Relaxed structures: Ti4ZnInN2

In Ti4ZnInN2, every Ti atom was replaced by V, Zr or Hf. Each began in the structure of Ti4ZnInN2, and the atoms and the lattice relaxed within its symmetry.

Ti4ZnInN2 (P-6m2), relaxed in LDA (VASP):
{"group": "P-6m2", "cell": {"a": 3.006, "c": 13.348}, "sites": [["In", "1d", "1/3", "2/3", 0.5], ["N", "2i", "2/3", "1/3", 0.2414], ["Ti", "2g", 0, 0, 0.3236], ["Ti", "2h", "1/3", "2/3", 0.1598], ["Zn", "1a", 0, 0, 0]]}

Ti4ZnInN2 (P-6m2), relaxed in TM (VASP):
{"group": "P-6m2", "cell": {"a": 3.031, "c": 13.629}, "sites": [["In", "1d", "1/3", "2/3", 0.5], ["N", "2i", "2/3", "1/3", 0.2414], ["Ti", "2g", 0, 0, 0.3247], ["Ti", "2h", "1/3", "2/3", 0.159], ["Zn", "1a", 0, 0, 0]]}

Ti4ZnInN2 (P-6m2), relaxed in r2SCAN+rVV10+SOC (our DFT code):
{"group": "P-6m2", "cell": {"a": 3.034, "c": 13.577}, "sites": [["In", "1d", "1/3", "2/3", 0.5], ["N", "2i", "2/3", "1/3", 0.2415], ["Ti", "2g", 0, 0, 0.3242], ["Ti", "2h", "1/3", "2/3", 0.1596], ["Zn", "1a", 0, 0, 0]]}

V4ZnInN2 (P-6m2), relaxed in PBEsol (our DFT code):
{"group": "P-6m2", "cell": {"a": 2.923, "c": 13.031}, "sites": [["In", "1d", "1/3", "2/3", 0.5], ["N", "2i", "2/3", "1/3", 0.2412], ["V", "2g", 0, 0, 0.3211], ["V", "2h", "1/3", "2/3", 0.1623], ["Zn", "1a", 0, 0, 0]]}

V4ZnInN2 (P-6m2), relaxed in LDA (VASP):
{"group": "P-6m2", "cell": {"a": 2.904, "c": 12.894}, "sites": [["In", "1d", "1/3", "2/3", 0.5], ["N", "2i", "2/3", "1/3", 0.2409], ["V", "2g", 0, 0, 0.3211], ["V", "2h", "1/3", "2/3", 0.1616], ["Zn", "1a", 0, 0, 0]]}

V4ZnInN2 (P-6m2), relaxed in r2SCAN+rVV10+SOC (our DFT code):
{"group": "P-6m2", "cell": {"a": 2.923, "c": 13.12}, "sites": [["In", "1d", "1/3", "2/3", 0.5], ["N", "2i", "2/3", "1/3", 0.2411], ["V", "2g", 0, 0, 0.3219], ["V", "2h", "1/3", "2/3", 0.1615], ["Zn", "1a", 0, 0, 0]]}

V4ZnInN2 (P-6m2), relaxed in HSE06 (our DFT code):
{"group": "P-6m2", "cell": {"a": 2.923, "c": 13.088}, "sites": [["In", "1d", "1/3", "2/3", 0.5], ["N", "2i", "2/3", "1/3", 0.2419], ["V", "2g", 0, 0, 0.3212], ["V", "2h", "1/3", "2/3", 0.1647], ["Zn", "1a", 0, 0, 0]]}

Zr4ZnInN2 (P-6m2), relaxed in PBEsol (our DFT code):
{"group": "P-6m2", "cell": {"a": 3.267, "c": 14.248}, "sites": [["In", "1d", "1/3", "2/3", 0.5], ["N", "2i", "2/3", "1/3", 0.2407], ["Zn", "1a", 0, 0, 0], ["Zr", "2g", 0, 0, 0.3273], ["Zr", "2h", "1/3", "2/3", 0.1555]]}

Zr4ZnInN2 (P-6m2), relaxed in LDA (VASP):
{"group": "P-6m2", "cell": {"a": 3.251, "c": 14.107}, "sites": [["In", "1d", "1/3", "2/3", 0.5], ["N", "2i", "2/3", "1/3", 0.2404], ["Zn", "1a", 0, 0, 0], ["Zr", "2g", 0, 0, 0.3275], ["Zr", "2h", "1/3", "2/3", 0.1546]]}

Zr4ZnInN2 (P-6m2), relaxed in r2SCAN+rVV10+SOC (our DFT code):
{"group": "P-6m2", "cell": {"a": 3.285, "c": 14.306}, "sites": [["In", "1d", "1/3", "2/3", 0.5], ["N", "2i", "2/3", "1/3", 0.2403], ["Zn", "1a", 0, 0, 0], ["Zr", "2g", 0, 0, 0.3277], ["Zr", "2h", "1/3", "2/3", 0.1548]]}

Zr4ZnInN2 (P-6m2), relaxed in HSE06 (our DFT code):
{"group": "P-6m2", "cell": {"a": 3.286, "c": 14.369}, "sites": [["In", "1d", "1/3", "2/3", 0.5], ["N", "2i", "2/3", "1/3", 0.2415], ["Zn", "1a", 0, 0, 0], ["Zr", "2g", 0, 0, 0.3278], ["Zr", "2h", "1/3", "2/3", 0.1578]]}

Hf4ZnInN2 (P-6m2), relaxed in LDA (VASP):
{"group": "P-6m2", "cell": {"a": 3.19, "c": 13.991}, "sites": [["Hf", "2g", 0, 0, 0.3279], ["Hf", "2h", "1/3", "2/3", 0.1543], ["In", "1d", "1/3", "2/3", 0.5], ["N", "2i", "2/3", "1/3", 0.2406], ["Zn", "1a", 0, 0, 0]]}

Hf4ZnInN2 (P-6m2), relaxed in TM (VASP):
{"group": "P-6m2", "cell": {"a": 3.211, "c": 14.207}, "sites": [["Hf", "2g", 0, 0, 0.3282], ["Hf", "2h", "1/3", "2/3", 0.1541], ["In", "1d", "1/3", "2/3", 0.5], ["N", "2i", "2/3", "1/3", 0.2404], ["Zn", "1a", 0, 0, 0]]}

Hf4ZnInN2 (P-6m2), relaxed in r2SCAN+rVV10+SOC (our DFT code):
{"group": "P-6m2", "cell": {"a": 3.22, "c": 14.19}, "sites": [["Hf", "2g", 0, 0, 0.3284], ["Hf", "2h", "1/3", "2/3", 0.1538], ["In", "1d", "1/3", "2/3", 0.5], ["N", "2i", "2/3", "1/3", 0.2401], ["Zn", "1a", 0, 0, 0]]}

Zr4ZnInN2 (P-6m2), held on the lattice of Ti4ZnInN2, relaxed in r2SCAN (our DFT code):
{"group": "P-6m2", "cell": {"a": 3.043, "c": 13.614}, "sites": [["In", "1d", "1/3", "2/3", 0.5], ["N", "2i", "2/3", "1/3", 0.2395], ["Zn", "1a", 0, 0, 0], ["Zr", "2g", 0, 0, 0.3314], ["Zr", "2h", "1/3", "2/3", 0.1484]]}

Zr4ZnInN2 (P-6m2), held on the lattice of Ti4ZnInN2, relaxed in PBEsol (our DFT code):
{"group": "P-6m2", "cell": {"a": 3.026, "c": 13.501}, "sites": [["In", "1d", "1/3", "2/3", 0.5], ["N", "2i", "2/3", "1/3", 0.2397], ["Zn", "1a", 0, 0, 0], ["Zr", "2g", 0, 0, 0.3312], ["Zr", "2h", "1/3", "2/3", 0.1485]]}

Zr4ZnInN2 (P-6m2), held on the lattice of Ti4ZnInN2, relaxed in LDA (VASP):
{"group": "P-6m2", "cell": {"a": 3.006, "c": 13.348}, "sites": [["In", "1d", "1/3", "2/3", 0.5], ["N", "2i", "2/3", "1/3", 0.2393], ["Zn", "1a", 0, 0, 0], ["Zr", "2g", 0, 0, 0.3314], ["Zr", "2h", "1/3", "2/3", 0.1475]]}

Zr4ZnInN2 (P-6m2), held on the lattice of Ti4ZnInN2, relaxed in r2SCAN+rVV10+SOC (our DFT code):
{"group": "P-6m2", "cell": {"a": 3.034, "c": 13.578}, "sites": [["In", "1d", "1/3", "2/3", 0.5], ["N", "2i", "2/3", "1/3", 0.2395], ["Zn", "1a", 0, 0, 0], ["Zr", "2g", 0, 0, 0.3316], ["Zr", "2h", "1/3", "2/3", 0.1482]]}

Zr4ZnInN2 (P-6m2), held on the lattice of Ti4ZnInN2, relaxed in HSE06 (our DFT code):
{"group": "P-6m2", "cell": {"a": 3.04, "c": 13.575}, "sites": [["In", "1d", "1/3", "2/3", 0.5], ["N", "2i", "2/3", "1/3", 0.2404], ["Zn", "1a", 0, 0, 0], ["Zr", "2g", 0, 0, 0.3315], ["Zr", "2h", "1/3", "2/3", 0.15]]}
